Relaxed structures: Fe8Al2Si

Films of Fe8Al2Si with (100) faces were cut to different thicknesses. Each has the bulk's composition, and bare surfaces. Indices refer to the conventional cell of the ordered crystal (C2/m). The in-plane lattice was held at the bulk's, and all atoms relaxed.

The (100) surface of Fe8Al2Si (C2/m), 5.0 Å film, spin-polarized, relaxed in PBEsol:
11
Lattice="3.9163 0 0 0 6.1277 0 0 0 17.5264" pbc="T T F"
Al 0 0.422 6.463
Fe 1.958 4.863 7.051
Fe 0 2.842 7.335
Fe 1.958 0.997 7.764
Fe 0 5.054 8.38
Si 1.958 3.185 8.763
Fe 0 1.316 9.147
Fe 1.958 5.374 9.763
Fe 0 3.528 10.192
Fe 1.958 1.508 10.475
Al 0 5.949 11.064

The (100) surface of Fe8Al2Si (C2/m), 10.0 Å film, spin-polarized, relaxed in PBEsol:
22
Lattice="3.9163 0 0 0 6.1277 0 0 0 22.5278" pbc="T T F"
Al 0 0.402 6.402
Fe 1.958 4.818 6.965
Fe 0 2.75 7.345
Fe 1.958 0.959 7.722
Fe 0 5.03 8.313
Si 1.958 3.158 8.742
Fe 0 1.233 9.134
Fe 1.958 5.42 9.585
Fe 0 3.408 10.06
Fe 1.958 1.476 10.554
Al 0 5.76 11.011
Al 1.958 3.796 11.517
Fe 0 1.952 11.974
Fe 1.958 0.02 12.467
Fe 0 4.136 12.943
Fe 1.958 2.195 13.393
Si 0 0.27 13.785
Fe 1.958 4.526 14.215
Fe 0 2.47 14.806
Fe 1.958 0.678 15.183
Fe 0 4.738 15.563
Al 1.958 3.026 16.126

The (100) surface of Fe8Al2Si (C2/m), 15.0 Å film, spin-polarized, relaxed in PBEsol:
33
Lattice="3.9163 0 0 0 6.1277 0 0 0 27.5291" pbc="T T F"
Al 0 0.386 6.391
Fe 1.958 4.799 6.957
Fe 0 2.746 7.319
Fe 1.958 0.957 7.713
Fe 0 5.021 8.308
Si 1.958 3.154 8.738
Fe 0 1.226 9.127
Fe 1.958 5.427 9.577
Fe 0 3.397 10.042
Fe 1.958 1.47 10.549
Al 0 5.743 11.001
Al 1.958 3.795 11.488
Fe 0 1.915 11.943
Fe 1.958 6.105 12.461
Fe 0 4.126 12.918
Fe 1.958 2.172 13.335
Si 0 0.243 13.765
Fe 1.958 4.441 14.194
Fe 0 2.487 14.611
Fe 1.958 0.508 15.068
Fe 0 4.698 15.586
Al 1.958 2.819 16.042
Al 0 0.87 16.528
Fe 1.958 5.144 16.98
Fe 0 3.217 17.487
Fe 1.958 1.187 17.952
Fe 0 5.387 18.402
Si 1.958 3.459 18.791
Fe 0 1.593 19.221
Fe 1.958 5.656 19.816
Fe 0 3.868 20.211
Fe 1.958 1.814 20.572
Al 0 0.1 21.138
